Relaxed structures: Ge2Si3

In Ge2Si3, every Ge atom was replaced by C or Sn. Each began in the structure of Ge2Si3, and the atoms and the lattice relaxed within its symmetry.

C2Si3 (C2/m), relaxed in PBEsol (VASP):
{"group": "C2/m", "cell": {"a": 5.423, "b": 3.13, "c": 13.872, "beta": 97.36}, "sites": [["C", "4i", 0.1227, 0, 0.3676], ["C", "4i", 0.2296, 0.5, 0.1863], ["Si", "4i", 0.0289, 0.5, 0.5864], ["Si", "4i", 0.0775, 0, 0.2308], ["Si", "4i", 0.1831, 0.5, 0.0498]]}

Sn2Si3 (R-3m), relaxed in PBEsol (VASP):
{"group": "R-3m", "cell": {"a": 4.16, "c": 51.04}, "sites": [["Si", "6c", 0, 0, 0.0753], ["Si", "6c", 0, 0, 0.3268], ["Si", "6c", 0, 0, 0.4771], ["Sn", "6c", 0, 0, 0.126], ["Sn", "6c", 0, 0, 0.2758]]}

Sn2Si3 (C2/m), held on the lattice of Ge2Si3, relaxed in PBEsol (VASP):
{"group": "C2/m", "cell": {"a": 6.76, "b": 3.903, "c": 16.075, "beta": 98.06}, "sites": [["Si", "4i", 0.0238, 0.5, 0.5692], ["Si", "4i", 0.0751, 0, 0.2236], ["Si", "4i", 0.1717, 0.5, 0.0151], ["Sn", "4i", 0.1244, 0, 0.3754], ["Sn", "4i", 0.2235, 0.5, 0.1686]]}
